Relaxed structures: Ti2MnPd9

One point defect at a time was put into Ti2MnPd9: Mn vacancy; B interstitial. The perfect cell has 48 atoms. Its lattice was held, and the atoms relaxed.

Ti2MnPd9 (P4/mmm), spin-polarized, relaxed in PBEsol:
{"group": "P4/mmm", "cell": {"a": 3.862, "c": 11.606}, "sites": [["Mn", "1a", 0, 0, 0], ["Pd", "1c", 0.5, 0.5, 0], ["Pd", "2e", 0, 0.5, 0.5], ["Pd", "2h", 0.5, 0.5, 0.3347], ["Pd", "4i", 0, 0.5, 0.1694], ["Ti", "2g", 0, 0, 0.3291]]}

A neutral Mn vacancy in Ti2MnPd9 (P4/mmm), 48-atom cell, spin-polarized, relaxed in PBEsol:
{"group": "I4/mmm", "cell": {"a": 7.724, "c": 23.212}, "sites": [["Mn", "2b", 0, 0, 0.5], ["Mn", "4c", 0, 0.5, 0], ["Pd", "8h", 0.2492, 0.2492, 0.5], ["Pd", "16m", 0.2498, 0.2498, 0.1673], ["Pd", "16n", 0, 0.2496, 0.0841], ["Pd", "16n", 0, 0.25, 0.4155], ["Pd", "16n", 0, 0.2502, 0.2501], ["Ti", "4e", 0, 0, 0.1641], ["Ti", "4e", 0, 0, 0.3349], ["Ti", "8g", 0, 0.5, 0.1628]]}

A neutral B interstitial in Ti2MnPd9 (P4/mmm), 48-atom cell, spin-polarized, relaxed in PBEsol:
{"group": "I4/mmm", "cell": {"a": 7.724, "c": 23.212}, "sites": [["B", "2a", 0, 0, 0], ["Mn", "8f", 0.25, 0.25, 0.25], ["Pd", "4d", 0, 0.5, 0.25], ["Pd", "4e", 0, 0, 0.0868], ["Pd", "4e", 0, 0, 0.2495], ["Pd", "4e", 0, 0, 0.417], ["Pd", "8g", 0, 0.5, 0.0838], ["Pd", "8i", 0, 0.2616, 0], ["Pd", "8j", 0, 0.2475, 0.5], ["Pd", "16n", 0, 0.2494, 0.3341], ["Pd", "16n", 0, 0.2515, 0.1658], ["Ti", "16m", 0.2459, 0.2459, 0.4121]]}
